Crystal record: HfNb3WN5 (P3m1)

HfNb3WN5 was built from TaNb3WN5 (P3m1; itself made from NbN by substitution) by replacing Ta by Hf.

PBEsol: plane-wave DFT (VASP), gave the structure
PET-OMat-S: machine-learned potential, relaxed for itself

Computing times, on virtual CPUs of a shared Intel Xeon server
Method | k-points | One run
PBEsol (VASP) | 13×13×2 | 2.9 min on 1 CPU
SCAN (VASP) | 13×13×2 | 6.5 min on 1 CPU
PET-OMat-S | n/a | under 1 s on 1 CPU
One run is the wall time to compute the 10-atom cell from scratch, at fixed geometry with those k-points, plus any analysis of its bands, orbitals and charges, which differs between methods.

The density of states is a broadened average over interpolated bands, and can be 20% or more from the value at the Fermi level itself.

Formation energy (eV/atom): PBEsol gives −1.245, PET-OMat-S gives −1.052
Volume per atom (Å³): PBEsol gives 10.69, PET-OMat-S gives 11.09
Bulk modulus (GPa): PET-OMat-S gives 310
Density of states at E_F (states/eV per atom): PBEsol gives 0.23

It has no band gap in PBEsol.

At 0 K, PET-OMat-S finds no imaginary vibration in a supercell of 40 atoms.

data_HfNb3WN5
_symmetry_space_group_name_H-M 'P3m1'
_symmetry_Int_Tables_number 156
_cell_length_a 2.933
_cell_length_b 2.933
_cell_length_c 14.35
_cell_angle_alpha 90
_cell_angle_beta 90
_cell_angle_gamma 120
loop_
_atom_site_label
_atom_site_fract_x
_atom_site_fract_y
_atom_site_fract_z
N1 0 0 0.9974
N2 0 0 0.7985
N3 0 0 0.5986
N4 0 0 0.41
N5 0 0 0.1953
Nb1 0.3333 0.6667 0.8992
Nb2 0.3333 0.6667 0.7004
Nb3 0.3333 0.6667 0.0982
Hf1 0.3333 0.6667 0.2998
W1 0.3333 0.6667 0.5026